Computed properties of NbW3CN3 (P3m1)

The starting structure is that of WN (P-6m2), with 1/4 of the N replaced by C and 1/4 of the W replaced by Nb in one ordered arrangement.

How was it computed?
VASP relaxed the cell in PBEsol, with PBE PAW potentials (C, N, Nb_sv, W_sv), a 520 eV cutoff, Gaussian smearing of 0.1 eV. A copy was also relaxed with the machine-learned potential PET-MAD-S 1.6.

Computing times, on virtual CPUs of a shared server
Method | k-points | One run
PBEsol (VASP) | 15×15×3 | not given
r2SCAN (GPAW) | 15×15×3 | 6.3 min on 8 CPUs
PET-MAD-S 1.6 | n/a | under 1 s on 1 CPU
One run is the wall time to compute the 8-atom cell from scratch, at fixed geometry with those k-points, plus any analysis of its bands, orbitals and charges, which differs between methods.

The density of states is a broadened average over interpolated bands, and can be 20% or more from the value at the Fermi level itself. The formation energy's elemental references include diamond-cubic C.

Where are the atoms?
Trigonal, P3m1 (No. 156), with a = 2.891 Å, c = 11.406 Å
C 1a (0, 0, 0.0068)
N 1a (0, 0, 0.7429), 1a (0, 0, 0.4991), 1a (0, 0, 0.2514)
Nb 1b (1/3, 2/3, 0.8754)
W 1b (1/3, 2/3, 0.6230), 1b (1/3, 2/3, 0.3756), 1b (1/3, 2/3, 0.1258)

What is known of its stability?
At 0 K, PET-MAD-S 1.6 finds no imaginary vibration in a supercell of 32 atoms.

What does the calculation predict?
Property | PBEsol | PET-MAD-S 1.6
Formation energy (eV/atom) | −0.501 | −0.420
Volume per atom (Å³) | 10.32 | 10.47
Bulk modulus (GPa) | n/a | 297
Density of states at E_F (states/eV per atom) | 0.38 | n/a

It has no band gap in PBEsol, and the states at the Fermi level are mainly W d.